Cubic W3FeNi2B from first principles

The starting structure is that of W3Fe3C (Fd-3m), with the Fe on one of its sites replaced by Ni, and C replaced by B.

Method
VASP relaxed the atoms and the lattice in PBE, with PBE PAW potentials (B, Fe_pv, Ni_pv, W_sv), a 520 eV cutoff, Gaussian smearing of 0.1 eV and 4×4×4 k-points along the computed cell's own vectors. The spins are collinear and spin–orbit coupling is left out, so no moment has an orbital part. An atom's moment is the part within a sphere round it, so the atoms' moments needn't add up to the cell's. In a test, such moments on V to Ni lay typically 0.2 to 0.4 μB from measured ordered moments. In a test, a search of spin orders like the one below ended with antiparallel spins for three in four known antiferromagnets, and with parallel ones for seven in eight ferromagnets.

Computing times, on virtual CPUs of a shared server
Method | k-points | Work | Runs | Total CPU time
PBE (VASP) | 4×4×4 | 1 cell of 28 atoms, relaxed | 4 | 9.1 h
A total includes any relaxation, mostly from another method's geometry, and further runs for band edges, spin states, other properties or references, whose cells and meshes can differ.

The PBE formation energy is against the pure elements, each relaxed by the same method, and has no fitted corrections. In a test on known compounds, such values lay typically 0.05 eV per atom from measured enthalpies, and over 0.18 in one case of ten. It doesn't show whether the crystal is stable against other compounds.

Structure
The crystal is cubic, Fd-3m (No. 227, origin choice 1), with a = 11.184 Å. These and the sites are of the conventional cell, and the computed one has 28 atoms.

Element | Site | Position | Spin moment in PBE (μB)
B | 16c | 0.1250, 0.1250, 0.1250 | 0.00
Fe | 16d | 0.1250, 0.1250, 0.6250 | 1.59
Ni | 32e | 0.0833, 0.0833, 0.4167 | 0.08
W | 48f | 0, 0, 0.2089 | −0.08

Results
Net spin moment of the 28-atom cell: PBE gives 5.71 μB
Formation energy: PBE gives −0.036 eV/atom
Volume: PBE gives 12.49 Å³ per atom

In PBE the state given has parallel spins, and no gap or one of under 0.1 eV. Its spins started with sizes of 3 μB on Fe and 1.5 μB on Ni. The crystal was first relaxed from a start with parallel spins, and two other patterns of signs were then tried at that geometry. The first state is the one given. The nearest other had antiparallel spins that cancel, and lay 62 meV per atom of Fe above it. An order that wasn't tried may lie lower. The relaxation kept the symmetry of the atoms and their starting spins. Any distortions of under 0.02 Å were then averaged out.